Trigonal Na4HgSb2 from first principles

This crystal was built from Na4HgP2 (R-3m) by replacing P by Sb.

Structure relaxed by r2SCAN in our DFT code. Also run on that structure: the hybrid PBE0 (VASP). Relaxed separately: PBEsol (our DFT code) and the machine-learned potential PET-OMat-S.

Computing times, on virtual CPUs of a shared Intel Xeon (Granite Rapids) server
Method | k-points | One run
r2SCAN (our DFT code) | 6×6×6 | 1.7 min on 1 CPU
PBEsol (our DFT code) | 6×6×6 | 57 s on 1 CPU
mBJ (VASP) | 6×6×6 | not given
PBE0 (VASP) | 3×3×3 | not given
PET-OMat-S | n/a | under 1 s on 1 CPU
One run is the wall time to compute the 7-atom cell from scratch, at fixed geometry with those k-points, plus any analysis of its bands, orbitals and charges, which differs between methods.

Spin-orbit coupling is left out of the properties listed below, though the crystal holds Hg.

Property | Method and value
Band gap (eV) | r2SCAN gives 1.05, PBE0 gives 1.91, PBEsol gives 0.66
Formation energy (eV/atom) | r2SCAN gives −0.478, PBEsol gives −0.342, PET-OMat-S gives −0.370
Volume per atom (Å³) | r2SCAN gives 33.73, PBEsol gives 33.22, PET-OMat-S gives 34.57
Bulk modulus (GPa) | PET-OMat-S gives 16
Harmonic-mean electron mass (m_e) | PBEsol gives 0.168
Harmonic-mean hole mass (m_e) | r2SCAN gives 0.57, PBEsol gives 0.50
Shear modulus (GPa) | PET-OMat-S gives 8
Debye temperature from elasticity (K) | PET-OMat-S gives 148
Highest TO phonon at Γ (cm⁻¹) | r2SCAN gives 189, PBEsol gives 189, PET-OMat-S gives 179

In r2SCAN the gap is indirect; the valence edge is mainly Sb p.

At 0 K, r2SCAN finds no imaginary vibration at the zone centre, though PBEsol finds a vibration that is very soft or unstable.

The crystal is trigonal (R-3m). Its primitive cell in fractional coordinates:
a, b, c = 5.396, 5.396, 9.867 Å; α, β, γ = 105.87°, 105.87°, 60°
Na 0.2086 0.2086 0.6259
Na 0.4014 0.4014 0.2043
Na 0.7914 0.7914 0.3741
Na 0.5986 0.5986 0.7957
Sb 0.9052 0.9052 0.7156
Sb 0.0948 0.0948 0.2844
Hg 0 0 0